Computed properties of Sc3AsTe3 (P21/m)

The starting structure is a calculated one from the Alexandria database (agm005959496).

r2SCAN: meta-GGA DFT (our DFT code), gave the structure
PBEsol: plane-wave DFT (our DFT code), relaxed for itself
SevenNet-0: machine-learned potential, relaxed for itself

Computing times, on virtual CPUs of a shared AMD EPYC server
Method | k-points | One run
r2SCAN (our DFT code) | 4×9×3 | 1.7 min on 2 CPUs
r2SCAN (VASP) | 4×9×3 | not given
PBEsol (our DFT code) | 4×9×3 | 83 s on 1 CPU
MS-PBEl (VASP) | 4×9×3 | not given
r2SCAN+SOC (our DFT code) | 4×9×3 | 2.1 min on 6 CPUs
HSE06 (our DFT code) | 3×5×2 | 52 s on 4 CPUs
SevenNet-0 | n/a | under 1 s on 1 CPU
One run is the wall time to compute the 14-atom cell from scratch, at fixed geometry with those k-points, plus any analysis of its bands, orbitals and charges, which differs between methods.

The density of states is a broadened average over interpolated bands, and can be 20% or more from the value at the Fermi level itself.

data_Sc3AsTe3
_symmetry_space_group_name_H-M 'P21/m'
_symmetry_Int_Tables_number 11
_cell_length_a 8.2
_cell_length_b 4.037
_cell_length_c 11.454
_cell_angle_alpha 90
_cell_angle_beta 90.04
_cell_angle_gamma 90
loop_
_atom_site_label
_atom_site_fract_x
_atom_site_fract_y
_atom_site_fract_z
Sc1 0.1091 0.25 0.8788
Sc2 0.1291 0.25 0.3698
Sc3 0.3534 0.75 0.1304
As1 0.1211 0.25 0.1212
Te1 0.1282 0.25 0.6282
Te2 0.3768 0.75 0.3729
Te3 0.6256 0.25 0.1251

Property | r2SCAN | PBEsol | SevenNet-0
Formation energy (eV/atom) | −1.453 | −1.251 | −1.282
Volume per atom (Å³) | 27.09 | 25.52 | 27.02
Bulk modulus (GPa) | n/a | 50 | 31
Density of states within 0.4 eV of E_F (states/eV per atom) | 0.16 | 0.26 | n/a
Shear modulus (GPa) | n/a | 30 | 19
Debye temperature from elasticity (K) | n/a | 263 | 209
Highest phonon at Γ (cm⁻¹) | n/a | 264 | 202

It has no band gap in r2SCAN, and the states at the Fermi level are mainly Sc d and Te p.

At 0 K, PBEsol finds no imaginary vibration at the zone centre.